Relaxed structures: SnSiC2

In SnSiC2, one Si atom in 7 was replaced by Al, In or Pb. All runs used one cell of 28 atoms, in which the atoms and the lattice relaxed.

Al substituting for Si in SnSiC2 (R3m), 1 in 7, relaxed in PBE (GPAW):
{"group": "R3", "cell": {"a": 8.867, "c": 16.61}, "sites": [["Al", "3a", 0, 0, 0.5899], ["C", "3a", 0, 0, 0.2234], ["C", "3a", 0, 0, 0.7086], ["C", "9b", 0.0445, 0.8063, 0.8903], ["C", "9b", 0.0478, 0.8103, 0.3705], ["C", "9b", 0.1325, 0.4152, 0.2216], ["C", "9b", 0.1437, 0.4288, 0.7027], ["Si", "9b", 0.0492, 0.8118, 0.2572], ["Si", "9b", 0.14, 0.429, 0.5899], ["Sn", "3a", 0, 0, 0.0897], ["Sn", "9b", 0.0475, 0.8091, 0.7572], ["Sn", "9b", 0.1416, 0.4267, 0.0901]]}

In substituting for Si in SnSiC2 (R3m), 1 in 7, relaxed in PBE (GPAW):
{"group": "R3", "cell": {"a": 8.934, "c": 16.68}, "sites": [["C", "3a", 0, 0, 0.0621], ["C", "3a", 0, 0, 0.5677], ["C", "9b", 0.0495, 0.2377, 0.2503], ["C", "9b", 0.0545, 0.2695, 0.7335], ["C", "9b", 0.1369, 0.7087, 0.0614], ["C", "9b", 0.144, 0.7147, 0.5814], ["In", "3a", 0, 0, 0.6973], ["Si", "9b", 0.0409, 0.2344, 0.3629], ["Si", "9b", 0.1468, 0.7143, 0.6949], ["Sn", "3a", 0, 0, 0.1964], ["Sn", "9b", 0.0487, 0.2424, 0.8639], ["Sn", "9b", 0.14, 0.7147, 0.1939]]}

Pb substituting for Si in SnSiC2 (R3m), 1 in 7, relaxed in PBE (GPAW):
{"group": "R3", "cell": {"a": 8.974, "c": 16.67}, "sites": [["C", "3a", 0, 0, 0.1357], ["C", "3a", 0, 0, 0.6337], ["C", "9b", 0.05, 0.2378, 0.8215], ["C", "9b", 0.0553, 0.273, 0.3057], ["C", "9b", 0.1372, 0.7092, 0.6327], ["C", "9b", 0.1438, 0.7148, 0.1526], ["Pb", "3a", 0, 0, 0.2677], ["Si", "9b", 0.0407, 0.232, 0.9336], ["Si", "9b", 0.1466, 0.7119, 0.2656], ["Sn", "3a", 0, 0, 0.7689], ["Sn", "9b", 0.0487, 0.2429, 0.4375], ["Sn", "9b", 0.1383, 0.7151, 0.7654]]}
